Relaxed structures: Ni2Cu13

One point defect at a time was put into Ni2Cu13: Cu-on-Ni antisite; C interstitial. The perfect cell has 30 atoms. Its lattice was held, and the atoms relaxed.

A neutral Cu-on-Ni antisite in Ni2Cu13 (P-1), 30-atom cell, relaxed in r2SCAN:
30
Lattice="-3.6311 5.5567 -0.0196 -2.1901 1.9541 6.9474 5.0615 5.6296 0.0242" pbc="T T T"
Cu 0.716 5.589 0.006
Cu -0.73 2.361 0.457
Cu -0.013 7.954 0.462
Cu -1.458 4.724 0.932
Cu 2.892 4.76 0.945
Cu -2.185 7.075 1.393
Cu 2.159 7.121 1.412
Cu 0.718 3.869 1.872
Cu 1.439 9.479 1.879
Cu -4.344 6.213 2.306
Cu -0.013 6.243 2.328
Cu -1.461 3.014 2.786
Cu -0.739 8.602 2.786
Ni -2.192 5.39 3.239
Cu 2.157 5.419 3.261
Ni -2.909 7.717 3.691
Ni 1.424 7.765 3.718
Cu -0.026 4.525 4.166
Cu 0.707 10.124 4.171
Cu -1.462 1.312 4.623
Cu -0.752 6.892 4.622
Cu -2.2 3.669 5.074
Cu -1.485 9.25 5.083
Cu -2.919 6.03 5.536
Cu 1.426 6.067 5.562
Cu -3.649 8.379 5.999
Cu 0.696 8.417 6.021
Cu -0.747 5.183 6.49
Cu -0.033 10.781 6.49
Cu -2.19 1.958 6.946

A neutral Cu-on-Ni antisite in Ni2Cu13 (P-1), 30-atom cell, relaxed in PBEsol:
30
Lattice="-3.6215 5.5381 -0.0181 -2.1852 1.9487 6.9235 5.0442 5.6082 0.0239" pbc="T T T"
Cu 0.712 5.57 0.006
Cu -0.728 2.353 0.456
Cu -0.016 7.926 0.462
Cu -1.455 4.708 0.929
Cu 2.881 4.742 0.941
Cu -2.181 7.051 1.389
Cu 2.15 7.095 1.407
Cu 0.714 3.857 1.865
Cu 1.431 9.445 1.872
Cu -4.334 6.193 2.299
Cu -0.016 6.222 2.32
Cu -1.458 3.004 2.776
Cu -0.74 8.572 2.777
Ni -2.187 5.371 3.228
Cu 2.148 5.4 3.249
Ni -2.904 7.692 3.679
Ni 1.417 7.738 3.705
Cu -0.027 4.51 4.152
Cu 0.701 10.089 4.157
Cu -1.459 1.307 4.608
Cu -0.752 6.868 4.607
Cu -2.195 3.657 5.058
Cu -1.484 9.218 5.067
Cu -2.913 6.01 5.518
Cu 1.418 6.045 5.543
Cu -3.641 8.352 5.98
Cu 0.691 8.388 6.001
Cu -0.747 5.166 6.468
Cu -0.037 10.743 6.469
Cu -2.185 1.952 6.922

A neutral C interstitial in Ni2Cu13 (P-1), 30-atom cell, relaxed in r2SCAN:
31
Lattice="-3.6311 5.5567 -0.0196 -2.1901 1.9541 6.9474 5.0615 5.6296 0.0242" pbc="T T T"
Cu 1.399 11.162 0.045
Cu 0.733 5.601 0.072
Cu -0.729 2.325 0.501
Cu -0.034 7.975 0.491
Cu -1.478 4.696 0.965
Cu 2.874 4.763 0.976
Cu -2.209 7.061 1.423
Cu 2.15 7.118 1.432
Cu 0.708 3.878 1.892
Cu 1.421 9.461 1.89
Cu -0.022 6.241 2.326
Cu 0.676 11.812 2.348
Cu -1.48 3 2.791
Cu -0.751 8.615 2.778
Ni -2.208 5.338 3.222
Ni 2.114 5.443 3.253
Ni -2.972 7.701 3.649
Ni 1.429 7.757 3.704
Cu -0.047 4.524 4.167
Cu 0.678 10.115 4.156
Cu -0.662 6.847 4.59
Cu 3.543 6.903 4.655
Cu -2.23 3.633 5.078
Cu -1.463 9.36 5.064
C -2.246 7.631 5.268
Cu -2.98 5.904 5.578
Cu 1.422 6.08 5.586
Cu 0.708 8.431 6.035
Cu -3.771 8.415 6.076
Cu -0.762 5.182 6.525
Cu -0.052 10.768 6.529

A neutral C interstitial in Ni2Cu13 (P-1), 30-atom cell, relaxed in PBEsol:
31
Lattice="-3.6215 5.5381 -0.0181 -2.1852 1.9487 6.9235 5.0442 5.6082 0.0239" pbc="T T T"
Cu 1.39 11.123 0.044
Cu 0.729 5.58 0.075
Cu -0.729 2.318 0.498
Cu -0.038 7.944 0.488
Cu -1.475 4.682 0.96
Cu 2.864 4.744 0.972
Cu -2.205 7.038 1.416
Cu 2.141 7.093 1.427
Cu 0.703 3.864 1.885
Cu 1.413 9.428 1.883
Cu -0.025 6.218 2.32
Cu 0.671 11.771 2.339
Cu -1.477 2.991 2.781
Cu -0.753 8.583 2.77
Ni -2.203 5.322 3.214
Ni 2.107 5.421 3.242
Ni -2.965 7.676 3.638
Ni 1.422 7.73 3.693
Cu 0.672 10.079 4.143
Cu -0.048 4.507 4.154
Cu -0.666 6.824 4.576
Cu 3.532 6.88 4.639
Cu -1.462 9.325 5.048
Cu -2.225 3.622 5.062
C -2.239 7.605 5.259
Cu -2.974 5.887 5.558
Cu 1.415 6.058 5.566
Cu 0.699 8.4 6.015
Cu -3.761 8.387 6.054
Cu -0.764 5.166 6.5
Cu -0.057 10.731 6.507
